Computed properties of AlGaTe2 (P4/mmm)

AlGaTe2 was built from GaTe (Fm-3m) by making a 1 + 1 superlattice of Ga and Al (001) planes.

Method
The geometry is from r2SCAN (our DFT code, 500 eV cutoff) under symmetry constraints. Single-point runs followed with RPA@r2SCAN (VASP). Values from PBEsol (our DFT code) and the machine-learned potential SevenNet-0 follow a separate relaxation.

Computing times, on virtual CPUs of a shared AMD EPYC server
Method | k-points | One run
r2SCAN (our DFT code) | 10×10×7 | 38 s on 1 CPU
r2SCAN (GPAW) | 10×10×7 | not given
PBEsol (our DFT code) | 10×10×7 | 25 s on 1 CPU
MN15-L (VASP) | 10×10×7 | not given
r2SCAN+D3(BJ) (GPAW) | 10×10×7 | not given
HSE06 (our DFT code) | 10×10×7 | 41 s on 6 CPUs
RPA@r2SCAN (VASP) | n/a | not given
SevenNet-0 | n/a | under 1 s on 1 CPU
One run is the wall time to compute the 4-atom cell from scratch, at fixed geometry with those k-points, plus any analysis of its bands, orbitals and charges, which differs between methods. The RPA's time for a cell covers about twenty starts of its program, on the primitive cell and several k-meshes, which count as one run.

The RPA's numerical error is about 5 meV per atom in a crystal with a clear gap and 15 in one without, or at times three times that, so it doesn't resolve smaller differences. The density of states is a broadened average over interpolated bands, and can be 20% or more from the value at the Fermi level itself.

Structure
The crystal is tetragonal, P4/mmm (No. 123), with a = 4.132 Å, c = 5.870 Å. Its sites are Al 1a (0, 0, 0); Ga 1d (1/2, 1/2, 1/2); Te 1c (1/2, 1/2, 0), 1b (0, 0, 1/2).

Properties
Formation energy (eV/atom): r2SCAN gives −0.231, PBEsol gives −0.234, RPA@r2SCAN gives −0.281, SevenNet-0 gives −0.190
Volume per atom (Å³): r2SCAN gives 25.05, PBEsol gives 24.32, SevenNet-0 gives 27.03
Bulk modulus (GPa): PBEsol gives 58, SevenNet-0 gives 44
Density of states within 0.4 eV of E_F (states/eV per atom): r2SCAN gives 0.38, PBEsol gives 0.39
Shear modulus (GPa): PBEsol gives 26, SevenNet-0 gives 23
Debye temperature from elasticity (K): PBEsol gives 238, SevenNet-0 gives 229

It has no band gap in r2SCAN, and the states at the Fermi level are mainly Te p and Ga s. It has none in HSE06 either.

Stability
At 0 K, PBEsol finds no imaginary vibration at the zone centre, though SevenNet-0 finds a vibration that is very soft or unstable.